Hexagonal Zr2SeTe3 from first principles

This crystal was derived from Mo2SeTe3 (P3m1) by replacing Mo by Zr, then rearranging the Se and Te atoms into a pattern of space group P3m1.

VASP relaxed the cell in PBE+D3(BJ), with PBE PAW potentials (Se, Zr_sv, Te), a 450 eV cutoff, Gaussian smearing of 0.1 eV.

Computing times, on virtual CPUs of a shared server
Method | k-points | One run
PBE+D3(BJ) (VASP) | 9×9×1 | 5.3 min on 1 CPU
One run is the wall time to compute the 12-atom cell from scratch, at fixed geometry with those k-points, plus any analysis of its bands, orbitals and charges, which differs between methods.

The density of states is a broadened average over interpolated bands, and can be 20% or more from the value at the Fermi level itself. In PBE+D3(BJ) another ordering, of space group P-3m1, lies 13 meV/atom lower.

data_Zr2SeTe3
_symmetry_space_group_name_H-M 'P-6m2'
_symmetry_Int_Tables_number 187
_cell_length_a 3.812
_cell_length_b 3.812
_cell_length_c 26.651
_cell_angle_alpha 90
_cell_angle_beta 90
_cell_angle_gamma 120
loop_
_atom_site_label
_atom_site_fract_x
_atom_site_fract_y
_atom_site_fract_z
Se1 0 0 0.0615
Te1 0 0 0.4295
Zr1 0 0 0.2427
Zr2 0.6667 0.3333 0
Zr3 0.6667 0.3333 0.5
Te2 0.6667 0.3333 0.3133
Te3 0.6667 0.3333 0.1725

Method | Formation energy (eV/atom) | Volume per atom (Å³) | Density of states within 0.4 eV of E_F (states/eV per atom)
PBE+D3(BJ) | −0.862 | 27.95 | 0.50

It has no band gap in PBE+D3(BJ), and the states at the Fermi level are mainly Zr d and Te p.